Relaxed structures: Cu2ZnGeSe4

Biaxial strain was applied to Cu2ZnGeSe4 in the (001) plane. Positive strain is tensile. Indices refer to the conventional cell of the ordered crystal (I-42m). The atoms and the rest of the lattice relaxed, so that the only stress is the imposed one.

Cu2ZnGeSe4 (I-42m), +1% biaxial strain in the (001) plane, relaxed in PBEsol (VASP):
{"group": "I-42m", "cell": {"a": 5.618, "c": 10.959}, "sites": [["Cu", "4d", 0, 0.5, 0.25], ["Ge", "2b", 0, 0, 0.5], ["Se", "8i", 0.2462, 0.2462, 0.3689], ["Zn", "2a", 0, 0, 0]]}

Cu2ZnGeSe4 (I-42m), +2% biaxial strain in the (001) plane, relaxed in PBEsol (VASP):
{"group": "I-42m", "cell": {"a": 5.673, "c": 10.816}, "sites": [["Cu", "4d", 0, 0.5, 0.25], ["Ge", "2b", 0, 0, 0.5], ["Se", "8i", 0.2459, 0.2459, 0.3684], ["Zn", "2a", 0, 0, 0]]}

Cu2ZnGeSe4 (I-42m), +3% biaxial strain in the (001) plane, relaxed in PBEsol (VASP):
{"group": "I-42m", "cell": {"a": 5.729, "c": 10.674}, "sites": [["Cu", "4d", 0, 0.5, 0.25], ["Ge", "2b", 0, 0, 0.5], ["Se", "8i", 0.2457, 0.2457, 0.368], ["Zn", "2a", 0, 0, 0]]}

Cu2ZnGeSe4 (I-42m), +3% biaxial strain in the (001) plane, other dimensions held, relaxed in PBEsol (VASP):
{"group": "I-42m", "cell": {"a": 5.729, "c": 11.099}, "sites": [["Cu", "4d", 0, 0.5, 0.25], ["Ge", "2b", 0, 0, 0.5], ["Se", "8i", 0.2455, 0.2455, 0.3687], ["Zn", "2a", 0, 0, 0]]}
